Relaxed structures: C6Cl2N4S2

Hydrostatic pressure was applied to C6Cl2N4S2. The atoms and the lattice relaxed at each pressure.

C6Cl2N4S2 (P21/c), relaxed in HSE06+D3 (VASP):
{"group": "P2_1/c", "cell": {"a": 4.043, "b": 7.354, "c": 15.812, "beta": 104.69}, "sites": [["C", "4e", 0.3465, 0.166, 0.5063], ["C", "4e", 0.3823, 0.0979, 0.4229], ["C", "4e", 0.4644, 0.0695, 0.5841], ["Cl", "4e", 0.4215, 0.1526, 0.6805], ["N", "4e", 0.1891, 0.1709, 0.9982], ["N", "4e", 0.2519, 0.2149, 0.3571], ["S", "4e", 0.1074, 0.1169, 0.8983]]}

C6Cl2N4S2 (P21/c), relaxed in rVV10 (our DFT code):
{"group": "P2_1/c", "cell": {"a": 3.798, "b": 7.416, "c": 15.449, "beta": 103.38}, "sites": [["C", "4e", 0.2933, 0.5698, 0.9138], ["C", "4e", 0.331, 0.6686, 0.9931], ["C", "4e", 0.4624, 0.0999, 0.4209], ["Cl", "4e", 0.0491, 0.6548, 0.8142], ["N", "4e", 0.1852, 0.6664, 0.4999], ["N", "4e", 0.4595, 0.2176, 0.3532], ["S", "4e", 0.3059, 0.6076, 0.6041]]}

C6Cl2N4S2 (P21/c), relaxed in r2SCAN+D3(BJ) (our DFT code):
{"group": "P2_1/c", "cell": {"a": 3.794, "b": 7.426, "c": 15.591, "beta": 103.75}, "sites": [["C", "4e", 0.2956, 0.571, 0.9149], ["C", "4e", 0.3323, 0.6675, 0.9935], ["C", "4e", 0.4641, 0.0975, 0.4217], ["Cl", "4e", 0.0561, 0.6562, 0.8168], ["N", "4e", 0.189, 0.6687, 0.5009], ["N", "4e", 0.4628, 0.2131, 0.3548], ["S", "4e", 0.3077, 0.6141, 0.6033]]}

C6Cl2N4S2 (P21/c), relaxed in r2SCAN+D3(BJ)-ATM (our DFT code):
{"group": "P2_1/c", "cell": {"a": 3.81, "b": 7.435, "c": 15.66, "beta": 103.98}, "sites": [["C", "4e", 0.2958, 0.5711, 0.9151], ["C", "4e", 0.3323, 0.6672, 0.9935], ["C", "4e", 0.4642, 0.097, 0.422], ["Cl", "4e", 0.057, 0.6563, 0.8173], ["N", "4e", 0.1892, 0.6693, 0.5009], ["N", "4e", 0.463, 0.2122, 0.3552], ["S", "4e", 0.3077, 0.6153, 0.603]]}

C6Cl2N4S2 (P21/c), at 2 GPa, relaxed in HSE06+D3 (VASP):
{"group": "P2_1/c", "cell": {"a": 3.691, "b": 7.295, "c": 15.209, "beta": 103.31}, "sites": [["C", "4e", 0.2976, 0.5734, 0.9129], ["C", "4e", 0.3324, 0.6695, 0.9934], ["C", "4e", 0.4673, 0.098, 0.4202], ["Cl", "4e", 0.0592, 0.6614, 0.814], ["N", "4e", 0.188, 0.6638, 0.5014], ["N", "4e", 0.4709, 0.2165, 0.3524], ["S", "4e", 0.3019, 0.6094, 0.6047]]}

C6Cl2N4S2 (P21/c), at 2 GPa, relaxed in rVV10 (our DFT code):
{"group": "P2_1/c", "cell": {"a": 3.589, "b": 7.344, "c": 15.104, "beta": 102.48}, "sites": [["C", "4e", 0.2961, 0.5732, 0.9121], ["C", "4e", 0.3307, 0.6711, 0.9932], ["C", "4e", 0.4667, 0.0994, 0.4191], ["Cl", "4e", 0.0496, 0.6624, 0.8114], ["N", "4e", 0.1825, 0.6614, 0.5], ["N", "4e", 0.4691, 0.2175, 0.3501], ["S", "4e", 0.2975, 0.6028, 0.6064]]}

C6Cl2N4S2 (P21/c), at 2 GPa, relaxed in r2SCAN+D3(BJ) (our DFT code):
{"group": "P2_1/c", "cell": {"a": 3.567, "b": 7.337, "c": 15.157, "beta": 102.81}, "sites": [["C", "4e", 0.2986, 0.5747, 0.9127], ["C", "4e", 0.3313, 0.6704, 0.9935], ["C", "4e", 0.4692, 0.0972, 0.4195], ["Cl", "4e", 0.0568, 0.6642, 0.8129], ["N", "4e", 0.1852, 0.6629, 0.5009], ["N", "4e", 0.4741, 0.2135, 0.351], ["S", "4e", 0.2976, 0.6084, 0.606]]}

C6Cl2N4S2 (P21/c), at 2 GPa, relaxed in r2SCAN+D3(BJ)-ATM (our DFT code):
{"group": "P2_1/c", "cell": {"a": 3.578, "b": 7.345, "c": 15.181, "beta": 102.83}, "sites": [["C", "4e", 0.2983, 0.5743, 0.9128], ["C", "4e", 0.3315, 0.6702, 0.9935], ["C", "4e", 0.4685, 0.0973, 0.4197], ["Cl", "4e", 0.0566, 0.6635, 0.8132], ["N", "4e", 0.1855, 0.6633, 0.5009], ["N", "4e", 0.4729, 0.2136, 0.3514], ["S", "4e", 0.2985, 0.6087, 0.6057]]}

C6Cl2N4S2 (P21/c), at 4 GPa, relaxed in HSE06+D3 (VASP):
{"group": "P2_1/c", "cell": {"a": 3.529, "b": 7.244, "c": 14.937, "beta": 102.68}, "sites": [["C", "4e", 0.2982, 0.5752, 0.9114], ["C", "4e", 0.3309, 0.6711, 0.9933], ["C", "4e", 0.4702, 0.0981, 0.4189], ["Cl", "4e", 0.0564, 0.6656, 0.8116], ["N", "4e", 0.184, 0.6605, 0.5011], ["N", "4e", 0.4776, 0.2174, 0.3503], ["S", "4e", 0.2947, 0.6055, 0.606]]}

C6Cl2N4S2 (P21/c), at 4 GPa, relaxed in rVV10 (our DFT code):
{"group": "P2_1/c", "cell": {"a": 3.472, "b": 7.285, "c": 14.898, "beta": 101.98}, "sites": [["C", "4e", 0.2973, 0.5751, 0.9111], ["C", "4e", 0.3304, 0.6726, 0.9933], ["C", "4e", 0.4692, 0.0994, 0.418], ["Cl", "4e", 0.0479, 0.6666, 0.8098], ["N", "4e", 0.1804, 0.6585, 0.5], ["N", "4e", 0.475, 0.218, 0.3483], ["S", "4e", 0.2922, 0.5991, 0.6077]]}

C6Cl2N4S2 (P21/c), at 4 GPa, relaxed in r2SCAN+D3(BJ) (our DFT code):
{"group": "P2_1/c", "cell": {"a": 3.45, "b": 7.27, "c": 14.91, "beta": 102.21}, "sites": [["C", "4e", 0.2988, 0.5759, 0.9115], ["C", "4e", 0.3308, 0.672, 0.9934], ["C", "4e", 0.4708, 0.0978, 0.4184], ["Cl", "4e", 0.0532, 0.6671, 0.811], ["N", "4e", 0.1827, 0.6595, 0.5008], ["N", "4e", 0.4787, 0.2153, 0.3492], ["S", "4e", 0.2928, 0.6037, 0.6072]]}

C6Cl2N4S2 (P21/c), at 4 GPa, relaxed in r2SCAN+D3(BJ)-ATM (our DFT code):
{"group": "P2_1/c", "cell": {"a": 3.458, "b": 7.278, "c": 14.935, "beta": 102.29}, "sites": [["C", "4e", 0.2987, 0.5759, 0.9116], ["C", "4e", 0.3307, 0.6718, 0.9934], ["C", "4e", 0.4708, 0.0977, 0.4185], ["Cl", "4e", 0.0534, 0.667, 0.8112], ["N", "4e", 0.1827, 0.6599, 0.5008], ["N", "4e", 0.4785, 0.2149, 0.3493], ["S", "4e", 0.2929, 0.6044, 0.6071]]}

C6Cl2N4S2 (P21/c), at 6 GPa, relaxed in HSE06+D3 (VASP):
{"group": "P2_1/c", "cell": {"a": 3.426, "b": 7.194, "c": 14.733, "beta": 102.11}, "sites": [["C", "4e", 0.2976, 0.5761, 0.9105], ["C", "4e", 0.3298, 0.6722, 0.9933], ["C", "4e", 0.4716, 0.0986, 0.418], ["Cl", "4e", 0.052, 0.6677, 0.8101], ["N", "4e", 0.1808, 0.6581, 0.501], ["N", "4e", 0.4812, 0.2189, 0.3488], ["S", "4e", 0.2901, 0.6018, 0.607]]}

C6Cl2N4S2 (P21/c), at 6 GPa, relaxed in rVV10 (our DFT code):
{"group": "P2_1/c", "cell": {"a": 3.385, "b": 7.238, "c": 14.772, "beta": 101.88}, "sites": [["C", "4e", 0.299, 0.5771, 0.9103], ["C", "4e", 0.3297, 0.6735, 0.9934], ["C", "4e", 0.4727, 0.0986, 0.4171], ["Cl", "4e", 0.0469, 0.6709, 0.8088], ["N", "4e", 0.1779, 0.6565, 0.5001], ["N", "4e", 0.4825, 0.217, 0.3469], ["S", "4e", 0.2856, 0.5974, 0.6087]]}

C6Cl2N4S2 (P21/c), at 6 GPa, relaxed in r2SCAN+D3(BJ) (our DFT code):
{"group": "P2_1/c", "cell": {"a": 3.363, "b": 7.221, "c": 14.764, "beta": 102.06}, "sites": [["C", "4e", 0.3, 0.5778, 0.9107], ["C", "4e", 0.3298, 0.673, 0.9936], ["C", "4e", 0.474, 0.0972, 0.4175], ["Cl", "4e", 0.0515, 0.6712, 0.8098], ["N", "4e", 0.1797, 0.6576, 0.5009], ["N", "4e", 0.486, 0.2146, 0.3476], ["S", "4e", 0.286, 0.6018, 0.6083]]}

C6Cl2N4S2 (P21/c), at 6 GPa, relaxed in r2SCAN+D3(BJ)-ATM (our DFT code):
{"group": "P2_1/c", "cell": {"a": 3.373, "b": 7.225, "c": 14.77, "beta": 101.98}, "sites": [["C", "4e", 0.2994, 0.5772, 0.9107], ["C", "4e", 0.33, 0.6729, 0.9935], ["C", "4e", 0.473, 0.0977, 0.4177], ["Cl", "4e", 0.051, 0.67, 0.8099], ["N", "4e", 0.1802, 0.6577, 0.5007], ["N", "4e", 0.484, 0.2154, 0.3479], ["S", "4e", 0.2876, 0.6015, 0.608]]}
